Trigonal K3V3C2O12 from first principles

The starting structure is that of K3B2Nb3O12 (P31m), with Nb replaced by V, and B replaced by C.

Method
VASP relaxed the atoms and the lattice in PBE+U, with PBE PAW potentials (C, O, K_sv, V_pv), a 520 eV cutoff, Gaussian smearing of 0.05 eV, U = 3.25 eV on V d and 3×3×6 k-points along the computed cell's own vectors. r2SCAN was run once at that geometry, with no U, from the same starting spins. The spins are collinear and spin–orbit coupling is left out, so no moment has an orbital part. An atom's moment is the part within a sphere round it, so the atoms' moments needn't add up to the cell's. In a test, such moments on V to Ni lay typically 0.2 to 0.4 μB from measured ordered moments. In a test, a search of spin orders like the one below ended with antiparallel spins for three in four known antiferromagnets, and with parallel ones for seven in eight ferromagnets.

Computing times, on virtual CPUs of a shared server
Method | k-points | Work | Runs | Total CPU time
PBE+U (VASP) | 3×3×6 | 1 cell of 20 atoms, relaxed | 3 | 53 min
r2SCAN (VASP) | 3×3×6 | 1 cell of 20 atoms, fixed geometry | 1 | 34 min
A total includes any relaxation, mostly from another method's geometry, and further runs for band edges, spin states, other properties or references, whose cells and meshes can differ.

A machine-learned potential finds that the relaxed structure, once disturbed, distorts and gains about 12 meV per atom or more. The PBE+U formation energy is against the pure elements, each relaxed by the same method but with no U on V. It includes the fitted corrections of Wang et al. (2021) that the Materials Project uses: −0.687 eV for each O and −1.700 eV for each V. In a test on known compounds, such values lay typically 0.05 eV per atom from measured enthalpies, and over 0.18 in one case of ten. It doesn't show whether the crystal is stable against other compounds.

Structure
The crystal is trigonal (P31m). Its 20-atom cell in extended XYZ format, in Å:
20
Lattice="8.7366 0 0 -4.3683 7.5662 0 0 0 3.799" pbc="T T T"
C 0 5.044 3.731
C 4.368 2.522 3.731
O 2.269 0 1.818
O -0.636 6.175 3.726
O -0.661 3.928 3.726
O 7.17 0 3.766
O 5.666 2.536 3.726
O 1.297 5.03 3.726
O -3.585 6.209 3.766
O 0.783 1.357 3.766
O 3.707 3.638 3.726
O 3.234 5.601 1.818
O 3.732 1.391 3.726
O -1.135 1.965 1.818
K -2.605 4.511 1.867
K 5.209 0 1.867
K 1.764 3.055 1.867
V 2.023 0 0.103
V 3.357 5.814 0.103
V -1.011 1.752 0.103

Spin moments in μB, in the same order of atoms:
PBE+U: 0.00 0.00 −0.08 0.00 0.00 −0.08 0.00 0.00 −0.08 −0.08 0.00 −0.08 0.00 −0.08 0.00 0.00 0.00 0.82 0.82 0.82
r2SCAN: 0.00 0.00 −0.09 0.00 0.00 −0.05 0.00 0.00 −0.05 −0.05 0.00 −0.09 0.00 −0.09 0.00 0.00 0.00 0.78 0.78 0.78

Results
Net spin moment of the 20-atom cell: PBE+U gives 2.00 μB, r2SCAN gives 2.00 μB
Formation energy: PBE+U gives −2.206 eV/atom
Volume: PBE+U gives 12.56 Å³ per atom

In PBE+U the state given has parallel spins, and a gap at the computed k-points. Its spins started with sizes of 3 μB on V. The crystal was first relaxed from a start with parallel spins, and one other pattern of signs was then tried at that geometry. The first state is the one given. The other had antiparallel spins that cancel, and lay 46 meV per atom of V above it. An order that wasn't tried may lie lower. The relaxation kept the symmetry of the atoms and their starting spins. Any distortions of under 0.02 Å were then averaged out.